Relaxed structures: Sn3PO4F3

In Sn3PO4F3, one P atom in 4 was replaced by Si or As. All runs used one cell of 44 atoms, in which the atoms and the lattice relaxed.

Sn3PO4F3 (R3), relaxed in r2SCAN:
{"group": "R3", "cell": {"a": 11.955, "c": 4.641}, "sites": [["F", "9b", 0.1315, 0.3966, 0.0479], ["O", "3a", 0, 0, 0.4943], ["O", "9b", 0.0556, 0.1405, 0.9291], ["P", "3a", 0, 0, 0.8296], ["Sn", "9b", 0.0961, 0.5487, 0.9934]]}

Sn3PO4F3 (R3), relaxed in PBEsol:
{"group": "R3", "cell": {"a": 11.888, "c": 4.623}, "sites": [["F", "9b", 0.1371, 0.3997, 0.0474], ["O", "3a", 0, 0, 0.4874], ["O", "9b", 0.0684, 0.1435, 0.9236], ["P", "3a", 0, 0, 0.8275], ["Sn", "9b", 0.0972, 0.5516, 0.0025]]}

Sn3PO4F3 (R3), relaxed in r2SCAN+rVV10+SOC:
{"group": "R3", "cell": {"a": 11.723, "c": 4.594}, "sites": [["F", "9b", 0.1328, 0.3992, 0.0457], ["O", "3a", 0, 0, 0.4898], ["O", "9b", 0.065, 0.1443, 0.9276], ["P", "3a", 0, 0, 0.8289], ["Sn", "9b", 0.0923, 0.5517, 0.9989]]}

Sn3PO4F3 (R3), relaxed in HSE03:
{"group": "R3", "cell": {"a": 12.228, "c": 4.691}, "sites": [["F", "9b", 0.1315, 0.3944, 0.048], ["O", "3a", 0, 0, 0.5005], ["O", "9b", 0.0495, 0.1364, 0.9312], ["P", "3a", 0, 0, 0.831], ["Sn", "9b", 0.1009, 0.5456, 0.9887]]}

Sn3PO4F3 (R3), relaxed in HSE06:
{"group": "R3", "cell": {"a": 12.22, "c": 4.689}, "sites": [["F", "9b", 0.1314, 0.3944, 0.0479], ["O", "3a", 0, 0, 0.5006], ["O", "9b", 0.0493, 0.1364, 0.9314], ["P", "3a", 0, 0, 0.8311], ["Sn", "9b", 0.1008, 0.5456, 0.9886]]}

Si substituting for P in Sn3PO4F3 (R3), 1 in 4, relaxed in r2SCAN:
{"group": "R3", "cell": {"a": 11.853, "c": 18.45}, "sites": [["F", "9b", 0.0592, 0.2718, 0.8991], ["F", "9b", 0.0603, 0.2709, 0.4033], ["F", "9b", 0.0683, 0.4796, 0.8229], ["F", "9b", 0.0698, 0.261, 0.6538], ["O", "3a", 0, 0, 0.1336], ["O", "3a", 0, 0, 0.3784], ["O", "3a", 0, 0, 0.6266], ["O", "3a", 0, 0, 0.8775], ["O", "9b", 0.1424, 0.0602, 0.5176], ["O", "9b", 0.1428, 0.0709, 0.768], ["O", "9b", 0.143, 0.065, 0.2696], ["O", "9b", 0.1513, 0.0631, 0.0197], ["P", "3a", 0, 0, 0.2941], ["P", "3a", 0, 0, 0.5423], ["P", "3a", 0, 0, 0.7933], ["Si", "3a", 0, 0, 0.0433], ["Sn", "9b", 0.2074, 0.7801, 0.0842], ["Sn", "9b", 0.2094, 0.7824, 0.5878], ["Sn", "9b", 0.2105, 0.7819, 0.3341], ["Sn", "9b", 0.2189, 0.4387, 0.8319]]}

Si substituting for P in Sn3PO4F3 (R3), 1 in 4, relaxed in PBEsol:
{"group": "R3", "cell": {"a": 11.775, "c": 18.339}, "sites": [["F", "9b", 0.0649, 0.2675, 0.9003], ["F", "9b", 0.0668, 0.2664, 0.4038], ["F", "9b", 0.0675, 0.2596, 0.6532], ["F", "9b", 0.07, 0.4794, 0.8219], ["O", "3a", 0, 0, 0.1351], ["O", "3a", 0, 0, 0.3799], ["O", "3a", 0, 0, 0.6285], ["O", "3a", 0, 0, 0.8799], ["O", "9b", 0.1446, 0.0814, 0.7697], ["O", "9b", 0.145, 0.0771, 0.5189], ["O", "9b", 0.1454, 0.0767, 0.2706], ["O", "9b", 0.1547, 0.079, 0.0214], ["P", "3a", 0, 0, 0.2941], ["P", "3a", 0, 0, 0.5428], ["P", "3a", 0, 0, 0.7943], ["Si", "3a", 0, 0, 0.0437], ["Sn", "9b", 0.2059, 0.7761, 0.3325], ["Sn", "9b", 0.2068, 0.7783, 0.0813], ["Sn", "9b", 0.2081, 0.7804, 0.5856], ["Sn", "9b", 0.2148, 0.7763, 0.8296]]}

Si substituting for P in Sn3PO4F3 (R3), 1 in 4, relaxed in r2SCAN+rVV10+SOC:
{"group": "R3", "cell": {"a": 11.615, "c": 18.256}, "sites": [["F", "9b", 0.0607, 0.2678, 0.9009], ["F", "9b", 0.0623, 0.2681, 0.4042], ["F", "9b", 0.0658, 0.2597, 0.654], ["F", "9b", 0.0693, 0.4752, 0.8228], ["O", "3a", 0, 0, 0.1344], ["O", "3a", 0, 0, 0.3796], ["O", "3a", 0, 0, 0.6277], ["O", "3a", 0, 0, 0.8784], ["O", "9b", 0.1456, 0.0797, 0.7681], ["O", "9b", 0.146, 0.071, 0.5179], ["O", "9b", 0.1463, 0.0725, 0.2701], ["O", "9b", 0.1553, 0.077, 0.02], ["P", "3a", 0, 0, 0.2943], ["P", "3a", 0, 0, 0.5424], ["P", "3a", 0, 0, 0.7932], ["Si", "3a", 0, 0, 0.0433], ["Sn", "9b", 0.2021, 0.7787, 0.0827], ["Sn", "9b", 0.2026, 0.7778, 0.3328], ["Sn", "9b", 0.2029, 0.7793, 0.586], ["Sn", "9b", 0.2104, 0.7762, 0.8309]]}

Si substituting for P in Sn3PO4F3 (R3), 1 in 4, relaxed in HSE06:
{"group": "R3", "cell": {"a": 12.099, "c": 18.632}, "sites": [["F", "9b", 0.0601, 0.4549, 0.5659], ["F", "9b", 0.0616, 0.4582, 0.0698], ["F", "9b", 0.0668, 0.4796, 0.8221], ["F", "9b", 0.07, 0.4739, 0.3201], ["O", "3a", 0, 0, 0.1326], ["O", "3a", 0, 0, 0.3769], ["O", "3a", 0, 0, 0.6252], ["O", "3a", 0, 0, 0.8761], ["O", "9b", 0.1387, 0.0559, 0.5171], ["O", "9b", 0.1393, 0.0596, 0.269], ["O", "9b", 0.1394, 0.0652, 0.7677], ["O", "9b", 0.1478, 0.0589, 0.0195], ["P", "3a", 0, 0, 0.2937], ["P", "3a", 0, 0, 0.542], ["P", "3a", 0, 0, 0.7932], ["Si", "3a", 0, 0, 0.0432], ["Sn", "9b", 0.2136, 0.431, 0.5893], ["Sn", "9b", 0.2149, 0.7829, 0.0851], ["Sn", "9b", 0.2162, 0.433, 0.3355], ["Sn", "9b", 0.2167, 0.4437, 0.8328]]}

As substituting for P in Sn3PO4F3 (R3), 1 in 4, relaxed in r2SCAN:
{"group": "R3", "cell": {"a": 11.945, "c": 18.703}, "sites": [["As", "3a", 0, 0, 0.0401], ["F", "9b", 0.04, 0.2735, 0.6478], ["F", "9b", 0.0412, 0.276, 0.1515], ["F", "9b", 0.066, 0.4904, 0.0747], ["F", "9b", 0.0673, 0.4916, 0.5756], ["O", "3a", 0, 0, 0.1316], ["O", "3a", 0, 0, 0.377], ["O", "3a", 0, 0, 0.626], ["O", "3a", 0, 0, 0.8745], ["O", "9b", 0.1347, 0.0307, 0.7656], ["O", "9b", 0.1359, 0.0338, 0.2685], ["O", "9b", 0.1414, 0.0601, 0.5181], ["O", "9b", 0.1565, 0.076, 0.0154], ["P", "3a", 0, 0, 0.294], ["P", "3a", 0, 0, 0.5427], ["P", "3a", 0, 0, 0.7918], ["Sn", "9b", 0.1985, 0.4239, 0.5804], ["Sn", "9b", 0.2023, 0.4301, 0.085], ["Sn", "9b", 0.2045, 0.7727, 0.3389], ["Sn", "9b", 0.2047, 0.7734, 0.8408]]}

As substituting for P in Sn3PO4F3 (R3), 1 in 4, relaxed in PBEsol:
{"group": "R3", "cell": {"a": 11.934, "c": 18.58}, "sites": [["As", "3a", 0, 0, 0.0406], ["F", "9b", 0.063, 0.2672, 0.1536], ["F", "9b", 0.0639, 0.2652, 0.6514], ["F", "9b", 0.0658, 0.4755, 0.0714], ["F", "9b", 0.0666, 0.4753, 0.5724], ["O", "3a", 0, 0, 0.1337], ["O", "3a", 0, 0, 0.3797], ["O", "3a", 0, 0, 0.6283], ["O", "3a", 0, 0, 0.8777], ["O", "9b", 0.1424, 0.062, 0.7688], ["O", "9b", 0.1427, 0.0628, 0.2713], ["O", "9b", 0.1429, 0.065, 0.5197], ["O", "9b", 0.158, 0.0854, 0.017], ["P", "3a", 0, 0, 0.2952], ["P", "3a", 0, 0, 0.5436], ["P", "3a", 0, 0, 0.7933], ["Sn", "9b", 0.2093, 0.7778, 0.8359], ["Sn", "9b", 0.2098, 0.7779, 0.3334], ["Sn", "9b", 0.2113, 0.425, 0.579], ["Sn", "9b", 0.2143, 0.4313, 0.0836]]}

As substituting for P in Sn3PO4F3 (R3), 1 in 4, relaxed in r2SCAN+rVV10+SOC:
{"group": "R3", "cell": {"a": 11.683, "c": 18.522}, "sites": [["As", "3a", 0, 0, 0.0399], ["F", "9b", 0.0256, 0.2746, 0.646], ["F", "9b", 0.028, 0.2773, 0.1501], ["F", "9b", 0.0695, 0.5023, 0.0771], ["F", "9b", 0.0708, 0.5034, 0.5776], ["O", "3a", 0, 0, 0.1324], ["O", "3a", 0, 0, 0.3773], ["O", "3a", 0, 0, 0.627], ["O", "3a", 0, 0, 0.8751], ["O", "9b", 0.1356, 0.0251, 0.7649], ["O", "9b", 0.1374, 0.0302, 0.2678], ["O", "9b", 0.1451, 0.0678, 0.5183], ["O", "9b", 0.1605, 0.0808, 0.0159], ["P", "3a", 0, 0, 0.2937], ["P", "3a", 0, 0, 0.5426], ["P", "3a", 0, 0, 0.7917], ["Sn", "9b", 0.194, 0.4201, 0.5793], ["Sn", "9b", 0.1951, 0.7653, 0.3398], ["Sn", "9b", 0.1952, 0.7663, 0.8412], ["Sn", "9b", 0.1987, 0.4263, 0.0836]]}

As substituting for P in Sn3PO4F3 (R3), 1 in 4, relaxed in HSE03:
{"group": "R3", "cell": {"a": 12.276, "c": 18.885}, "sites": [["As", "3a", 0, 0, 0.0403], ["F", "9b", 0.0599, 0.4696, 0.072], ["F", "9b", 0.0606, 0.4567, 0.8205], ["F", "9b", 0.061, 0.4705, 0.5732], ["F", "9b", 0.063, 0.2702, 0.6503], ["O", "3a", 0, 0, 0.1304], ["O", "3a", 0, 0, 0.3763], ["O", "3a", 0, 0, 0.6245], ["O", "3a", 0, 0, 0.8738], ["O", "9b", 0.1334, 0.0387, 0.7663], ["O", "9b", 0.1344, 0.042, 0.2692], ["O", "9b", 0.1357, 0.0482, 0.5175], ["O", "9b", 0.1511, 0.0677, 0.0149], ["P", "3a", 0, 0, 0.2942], ["P", "3a", 0, 0, 0.5424], ["P", "3a", 0, 0, 0.792], ["Sn", "9b", 0.205, 0.4282, 0.5821], ["Sn", "9b", 0.2079, 0.4349, 0.0869], ["Sn", "9b", 0.2158, 0.4354, 0.8398], ["Sn", "9b", 0.2162, 0.4362, 0.3375]]}

As substituting for P in Sn3PO4F3 (R3), 1 in 4, relaxed in HSE06:
{"group": "R3", "cell": {"a": 12.267, "c": 18.877}, "sites": [["As", "3a", 0, 0, 0.0403], ["F", "9b", 0.06, 0.4698, 0.0721], ["F", "9b", 0.0606, 0.4562, 0.8205], ["F", "9b", 0.061, 0.4707, 0.5733], ["F", "9b", 0.0625, 0.2703, 0.6503], ["O", "3a", 0, 0, 0.1303], ["O", "3a", 0, 0, 0.3762], ["O", "3a", 0, 0, 0.6245], ["O", "3a", 0, 0, 0.8737], ["O", "9b", 0.1333, 0.0382, 0.7662], ["O", "9b", 0.1344, 0.0416, 0.2691], ["O", "9b", 0.1358, 0.0482, 0.5174], ["O", "9b", 0.1511, 0.0677, 0.0149], ["P", "3a", 0, 0, 0.2942], ["P", "3a", 0, 0, 0.5424], ["P", "3a", 0, 0, 0.7919], ["Sn", "9b", 0.2049, 0.4281, 0.5821], ["Sn", "9b", 0.2078, 0.4348, 0.0869], ["Sn", "9b", 0.2159, 0.4353, 0.8399], ["Sn", "9b", 0.2163, 0.4361, 0.3376]]}
